Crystal record: PtNi5Sn2 (I4/mmm)

The starting structure is a calculated one from the Alexandria database (agm003468995).

How was it computed?
Structure relaxed by r2SCAN in our DFT code. Also run on that structure: the hybrid HSE06 (our DFT code). Relaxed separately: PBEsol (our DFT code) and the machine-learned potential SevenNet-l3i5.

Computing times, on virtual CPUs of a shared AMD EPYC server
Method | k-points | One run
r2SCAN (our DFT code) | 9×9×9 | 53 s on 1 CPU
PBEsol (our DFT code) | 9×9×9 | 40 s on 1 CPU
LAK (VASP) | 9×9×9 | not given
MS0 (VASP) | 9×9×9 | not given
HSE06 (our DFT code) | 7×7×7 | 44 s on 6 CPUs
SevenNet-l3i5 | n/a | under 1 s on 1 CPU
PBEsol+DMFT (w2dynamics) | 10×10×10 | not given
One run is the wall time to compute the 8-atom cell from scratch, at fixed geometry with those k-points, plus any analysis of its bands, orbitals and charges, which differs between methods. DMFT's k-points and times are for primitive cells, which can have fewer atoms, and one run covers its bands and all the iterations of its loop.

The properties listed below are for a state with no moment on Ni. HSE06 tends to make a metal's bands too wide and its moments too large, so a GGA is often nearer to measurement. The density of states is a broadened average over interpolated bands, and can be 20% or more from the value at the Fermi level itself. A review of the runs doubts the density of states, as the average over energy may be far from the value at the Fermi level itself, and can even change the other way.

Where are the atoms?
data_PtNi5Sn2
_symmetry_space_group_name_H-M 'I4/mmm'
_symmetry_Int_Tables_number 139
_cell_length_a 5.365
_cell_length_b 5.365
_cell_length_c 7.383
_cell_angle_alpha 90
_cell_angle_beta 90
_cell_angle_gamma 90
loop_
_atom_site_label
_atom_site_fract_x
_atom_site_fract_y
_atom_site_fract_z
Ni1 0 0 0
Ni2 0.25 0.25 0.25
Sn1 0 0.5 0
Pt1 0 0 0.5

What does the calculation predict?
Formation energy (eV/atom): r2SCAN gives −0.178, PBEsol gives −0.255, SevenNet-l3i5 gives −0.235
Volume per atom (Å³): r2SCAN gives 13.28, PBEsol gives 13.15, SevenNet-l3i5 gives 13.73
Bulk modulus (GPa): PBEsol gives 197, SevenNet-l3i5 gives 156
Density of states at E_F (states/eV per atom): r2SCAN gives 0.54, HSE06 gives 0.34, PBEsol gives 0.56
Shear modulus (GPa): PBEsol gives 88, SevenNet-l3i5 gives 54
Debye temperature from elasticity (K): PBEsol gives 391, SevenNet-l3i5 gives 309
Highest phonon at Γ (cm⁻¹): PBEsol gives 266, SevenNet-l3i5 gives 248

It has no band gap in r2SCAN, and the states at the Fermi level are mainly Ni d. It has none in HSE06 either. Dynamical mean-field theory (PBEsol+DMFT in w2dynamics; U = 8.5 eV and J = 0.93 eV on Ni d) describes the paramagnet at 600 K. Such results depend on U and J. The paramagnet is a Fermi liquid. It has a mass enhancement of 1.6 and no large unscreened d moment.

What is known of its stability?
At 0 K, r2SCAN finds no imaginary vibration in a supercell of 64 atoms.